Relaxed structures: TiSiC2

In TiSiC2, one Si atom in 9 (site 2 of 3) was replaced by B or In. All runs used one cell of 36 atoms, in which the atoms and the lattice relaxed.

B substituting for Si (site 2 of 3) in TiSiC2 (P3m1), 1 in 9, relaxed in PBEsol (VASP):
{"group": "P31m", "cell": {"a": 5.483, "c": 15.736}, "sites": [["B", "1a", 0, 0, 0.3339], ["C", "1a", 0, 0, 0.4443], ["C", "1a", 0, 0, 0.7874], ["C", "2b", "1/3", "2/3", 0.4537], ["C", "2b", "1/3", "2/3", 0.7839], ["C", "3c", 0, 0.3291, 0.6068], ["C", "3c", 0, 0.3361, 0.1437], ["C", "3c", 0, 0.6662, 0.9646], ["C", "3c", 0, 0.6896, 0.3006], ["Si", "2b", "1/3", "2/3", 0.3332], ["Si", "3c", 0, 0.3275, 0.4882], ["Si", "3c", 0, 0.6706, 0.1792], ["Ti", "1a", 0, 0, 0.6574], ["Ti", "2b", "1/3", "2/3", 0.654], ["Ti", "3c", 0, 0.3336, 0.0122], ["Ti", "3c", 0, 0.6651, 0.8342]]}

In substituting for Si (site 2 of 3) in TiSiC2 (P3m1), 1 in 9, spin-polarized, relaxed in PBEsol (VASP):
{"group": "P31m", "cell": {"a": 5.578, "c": 15.846}, "sites": [["C", "1a", 0, 0, 0.474], ["C", "1a", 0, 0, 0.7815], ["C", "2b", "1/3", "2/3", 0.4546], ["C", "2b", "1/3", "2/3", 0.7898], ["C", "3c", 0, 0.3284, 0.1378], ["C", "3c", 0, 0.3442, 0.6131], ["C", "3c", 0, 0.6267, 0.2918], ["C", "3c", 0, 0.6683, 0.9627], ["In", "1a", 0, 0, 0.3321], ["Si", "2b", "1/3", "2/3", 0.3329], ["Si", "3c", 0, 0.34, 0.4956], ["Si", "3c", 0, 0.6626, 0.1729], ["Ti", "1a", 0, 0, 0.6525], ["Ti", "2b", "1/3", "2/3", 0.6612], ["Ti", "3c", 0, 0.3328, 0.0073], ["Ti", "3c", 0, 0.6699, 0.8336]]}
